Relaxed structures: In2Al5PAs6

In In2Al5PAs6, a fraction x of the In atoms was replaced by Ga. Every composition used one cell of 14 atoms with 2 of these sites, and the atoms and the lattice relaxed.

In2Al5PAs6 (Cm), relaxed in PBE (Quantum ESPRESSO):
{"group": "Cm", "cell": {"a": 13.63, "b": 4.115, "c": 12.378, "beta": 95.76}, "sites": [["Al", "2a", 0.0681, 0.5, 0.2927], ["Al", "2a", 0.1485, 0, 0.5646], ["Al", "2a", 0.2834, 0, 0.1567], ["Al", "2a", 0.3545, 0.5, 0.4348], ["Al", "2a", 0.4291, 0, 0.6969], ["As", "2a", 0.0322, 0, 0.3959], ["As", "2a", 0.1063, 0.5, 0.6634], ["As", "2a", 0.1872, 0, 0.977], ["As", "2a", 0.2458, 0.5, 0.2597], ["As", "2a", 0.4016, 0.5, 0.8023], ["As", "2a", 0.4578, 0, 0.1216], ["In", "2a", 0.2175, 0.5, 0.8526], ["In", "2a", 0.4976, 0.5, 0.0007], ["P", "2a", 0.3204, 0, 0.531]]}

In2Al5PAs6 (Cm), relaxed in optB88-vdW (CP2K):
{"group": "Cm", "cell": {"a": 13.628, "b": 4.114, "c": 12.401, "beta": 95.78}, "sites": [["Al", "2a", 0.0681, 0.5, 0.2929], ["Al", "2a", 0.1485, 0, 0.5644], ["Al", "2a", 0.2833, 0, 0.1573], ["Al", "2a", 0.3546, 0.5, 0.4345], ["Al", "2a", 0.4292, 0, 0.6964], ["As", "2a", 0.0323, 0, 0.3959], ["As", "2a", 0.1061, 0.5, 0.6626], ["As", "2a", 0.1877, 0, 0.978], ["As", "2a", 0.2457, 0.5, 0.2599], ["As", "2a", 0.402, 0.5, 0.8014], ["As", "2a", 0.4575, 0, 0.1227], ["In", "2a", 0.2173, 0.5, 0.8524], ["In", "2a", 0.4972, 0.5, 0.0007], ["P", "2a", 0.3205, 0, 0.5309]]}

InGaAl5PAs6 (Cm), relaxed in optB88-vdW (CP2K):
{"group": "Cm", "cell": {"a": 13.515, "b": 4.075, "c": 12.239, "beta": 95.8}, "sites": [["Al", "2a", 0.0674, 0.5, 0.2852], ["Al", "2a", 0.1474, 0, 0.5631], ["Al", "2a", 0.2856, 0, 0.1544], ["Al", "2a", 0.3555, 0.5, 0.4367], ["Al", "2a", 0.4293, 0, 0.7042], ["As", "2a", 0.032, 0, 0.3913], ["As", "2a", 0.1051, 0.5, 0.663], ["As", "2a", 0.1785, 0, 0.9801], ["As", "2a", 0.2482, 0.5, 0.2595], ["As", "2a", 0.4047, 0.5, 0.8135], ["As", "2a", 0.4599, 0, 0.108], ["Ga", "2a", 0.4993, 0.5, 0.0004], ["In", "2a", 0.2158, 0.5, 0.8554], ["P", "2a", 0.3213, 0, 0.5354]]}

Ga2Al5PAs6 (Cm), relaxed in optB88-vdW (CP2K):
{"group": "Cm", "cell": {"a": 13.383, "b": 4.036, "c": 12.099, "beta": 95.71}, "sites": [["Al", "2a", 0.0698, 0.5, 0.2869], ["Al", "2a", 0.1484, 0, 0.5704], ["Al", "2a", 0.2857, 0, 0.1466], ["Al", "2a", 0.3559, 0.5, 0.4352], ["Al", "2a", 0.4267, 0, 0.7078], ["As", "2a", 0.0346, 0, 0.3953], ["As", "2a", 0.1072, 0.5, 0.6749], ["As", "2a", 0.1804, 0, 0.9664], ["As", "2a", 0.2497, 0.5, 0.2547], ["As", "2a", 0.3932, 0.5, 0.8159], ["As", "2a", 0.4633, 0, 0.1076], ["Ga", "2a", 0.2137, 0.5, 0.8557], ["Ga", "2a", 0.4998, 0.5, 0.997], ["P", "2a", 0.3216, 0, 0.5354]]}
